Relaxed structures: Fe2GeS2Se

A uniaxial stress strained Fe2GeS2Se along [001]. Positive strain is tensile. Indices refer to the conventional cell of the ordered crystal (Pc). The atoms and the rest of the lattice relaxed, so that the only stress is the imposed one.

Fe2GeS2Se (Pc), relaxed in PBEsol (Quantum ESPRESSO):
{"group": "Pc", "cell": {"a": 5.7, "b": 5.618, "c": 5.713, "beta": 112.38}, "sites": [["Fe", "2a", 0.2104, 0.2562, 0.2037], ["Fe", "2a", 0.7921, 0.2335, 0.7979], ["Ge", "2a", 0.6521, 0.3877, 0.3709], ["S", "2a", 0.1385, 0.3916, 0.8243], ["S", "2a", 0.8452, 0.1197, 0.1755], ["Se", "2a", 0.3617, 0.1188, 0.6276]]}

Fe2GeS2Se (Pc), -0.8% uniaxial strain along [001], relaxed in PBEsol (Quantum ESPRESSO):
{"group": "Pc", "cell": {"a": 5.695, "b": 5.625, "c": 5.665, "beta": 112.11}, "sites": [["Fe", "2a", 0.2103, 0.2563, 0.2039], ["Fe", "2a", 0.7922, 0.2336, 0.7978], ["Ge", "2a", 0.6511, 0.3882, 0.37], ["S", "2a", 0.1382, 0.3916, 0.8232], ["S", "2a", 0.8457, 0.1195, 0.1768], ["Se", "2a", 0.3624, 0.1189, 0.6284]]}

Fe2GeS2Se (Pc), -1.6% uniaxial strain along [001], relaxed in PBEsol (Quantum ESPRESSO):
{"group": "Pc", "cell": {"a": 5.692, "b": 5.634, "c": 5.619, "beta": 111.83}, "sites": [["Fe", "2a", 0.2102, 0.2563, 0.204], ["Fe", "2a", 0.7924, 0.2337, 0.7976], ["Ge", "2a", 0.6502, 0.3886, 0.3689], ["S", "2a", 0.1378, 0.3918, 0.8221], ["S", "2a", 0.8462, 0.1191, 0.1781], ["Se", "2a", 0.3632, 0.1191, 0.6292]]}

Fe2GeS2Se (Pc), -2.4% uniaxial strain along [001], relaxed in PBEsol (Quantum ESPRESSO):
{"group": "Pc", "cell": {"a": 5.69, "b": 5.644, "c": 5.574, "beta": 111.53}, "sites": [["Fe", "2a", 0.2101, 0.2564, 0.2041], ["Fe", "2a", 0.7926, 0.2338, 0.7975], ["Ge", "2a", 0.6491, 0.389, 0.3679], ["S", "2a", 0.1374, 0.3919, 0.8209], ["S", "2a", 0.8469, 0.1189, 0.1795], ["Se", "2a", 0.3639, 0.1192, 0.63]]}

Fe2GeS2Se (Pc), -2.4% uniaxial strain along [001], other dimensions held, relaxed in PBEsol (Quantum ESPRESSO):
{"group": "Pc", "cell": {"a": 5.678, "b": 5.617, "c": 5.574, "beta": 111.89}, "sites": [["Fe", "2a", 0.2103, 0.2562, 0.2042], ["Fe", "2a", 0.7924, 0.2337, 0.7974], ["Ge", "2a", 0.6493, 0.3891, 0.368], ["S", "2a", 0.1379, 0.3916, 0.8208], ["S", "2a", 0.8466, 0.1192, 0.1793], ["Se", "2a", 0.3636, 0.119, 0.6303]]}
